Ru3Co3Ni (R3m)

The starting structure is that of Co (Fm-3m), with 3/7 of the Co replaced by Ru and 1/7 of the Co replaced by Ni in one ordered arrangement.

Method
PBEsol: plane-wave DFT (VASP), gave the structure
MACE-MPA-0: machine-learned potential, relaxed for itself

Computing times, on virtual CPUs of a shared server
Method | k-points | Work | Runs | Total CPU time
PBEsol (VASP) | 15×15×15 | 5 cells of 7 atoms, relaxed | 23 | 22 h
MACE-MPA-0 | n/a | 5 cells of 7 atoms, relaxed, some with phonons and elastic constants | 54 | 0.4 min
This crystal was computed as one of a series. A total includes any relaxation, mostly from another method's geometry, and further runs for band edges, spin states, other properties or references, whose cells and meshes can differ.

The density of states is a broadened average over interpolated bands, and can be 20% or more from the value at the Fermi level itself. The spins were started parallel, and another order may lie lower. The k-mesh alone can make changes of about 3% in the density of states, so its trend here is hardly resolved.

Structure
data_Ru3Co3Ni
_symmetry_space_group_name_H-M 'R3m'
_symmetry_Int_Tables_number 160
_cell_length_a 2.584
_cell_length_b 2.584
_cell_length_c 43.05
_cell_angle_alpha 90
_cell_angle_beta 90
_cell_angle_gamma 120
loop_
_atom_site_label
_atom_site_fract_x
_atom_site_fract_y
_atom_site_fract_z
Co1 0 0 0.4285
Co2 0 0 0.8579
Co3 0 0 0.569
Ni1 0 0 0.7165
Ru1 0 0 0.001
Ru2 0 0 0.1428
Ru3 0 0 0.2844

Properties
Property | Method and value
Formation energy (eV/atom) | PBEsol gives 0.181, MACE-MPA-0 gives 0.170
Spin moment per atom (μB) | PBEsol gives 0.64
Volume per atom (Å³) | PBEsol gives 11.85, MACE-MPA-0 gives 12.50
Bulk modulus (GPa) | MACE-MPA-0 gives 230
Density of states at E_F (states/eV per atom) | PBEsol gives 1.43

It has no band gap in PBEsol, and the states at the Fermi level are mainly Co d and Ru d. In Quantum ESPRESSO, PBEsol gives a spin moment per atom of 0.71 μB.

Stability
At 0 K, MACE-MPA-0 finds no imaginary vibration at the zone centre. In PBEsol it is unstable against its elements.